Orthorhombic PtRhIn4 from first principles

PtRhIn4 was built from RhSn2 (Fm-3m) by replacing Sn by Ge, then replacing Ge by In, then making a 2 + 2 superlattice of Rh and Pt (110) planes.

How was it computed?
We optimised the atoms and lattice with plane-wave r2SCAN in VASP, keeping the symmetry. For comparison we relaxed it with PBEsol (VASP) and the machine-learned potential MACE-MPA-0.

Computing times, on virtual CPUs of a shared Intel Xeon server
Method | k-points | One run
r2SCAN (VASP) | 8×6×4 | not given
r2SCAN (GPAW) | 8×6×4 | 6.8 min on 8 CPUs
PBEsol (VASP) | 8×6×4 | not given
MS0 (VASP) | 8×6×4 | not given
MACE-MPA-0 | n/a | under 1 s on 1 CPU
PBEsol+DMFT (w2dynamics) | 8×6×4 | not given
One run is the wall time to compute the 12-atom cell from scratch, at fixed geometry with those k-points, plus any analysis of its bands, orbitals and charges, which differs between methods. DMFT's k-points and times are for primitive cells, which can have fewer atoms, and one run covers its bands and all the iterations of its loop.

The density of states is a broadened average over interpolated bands, and can be 20% or more from the value at the Fermi level itself. A review of the runs doubts the density of states from r2SCAN (VASP), PBEsol (VASP) and MS0 (VASP), as the k-mesh, or the interpolation on it, may be too coarse.

Where are the atoms?
Orthorhombic, Pmmn (No. 59, origin choice 1), with a = 4.517 Å, b = 6.374 Å, c = 8.987 Å
Pt 2a (0, 0, 0.875)
Rh 2a (0, 0, 0.376)
In 4e (0, 0.248, 0.129), 4e (0, 0.254, 0.622)

What does the calculation predict?
Property | r2SCAN | PBEsol | MACE-MPA-0
Formation energy (eV/atom) | −0.499 | −0.386 | −0.397
Volume per atom (Å³) | 21.56 | 21.16 | 22.26
Bulk modulus (GPa) | n/a | n/a | 79
Density of states within 0.4 eV of E_F (states/eV per atom) | 0.41 | 0.43 | n/a

It has no band gap in r2SCAN. Dynamical mean-field theory (PBEsol+DMFT in w2dynamics; U = 4.5 eV and J = 0.67 eV on Rh d) describes the paramagnet at 600 K. Such results depend on U and J. The paramagnet is a Fermi liquid. It has a mass enhancement of 1.0 and no large unscreened d moment.

What is known of its stability?
At 0 K, MACE-MPA-0 finds no imaginary vibration in a supercell of 48 atoms.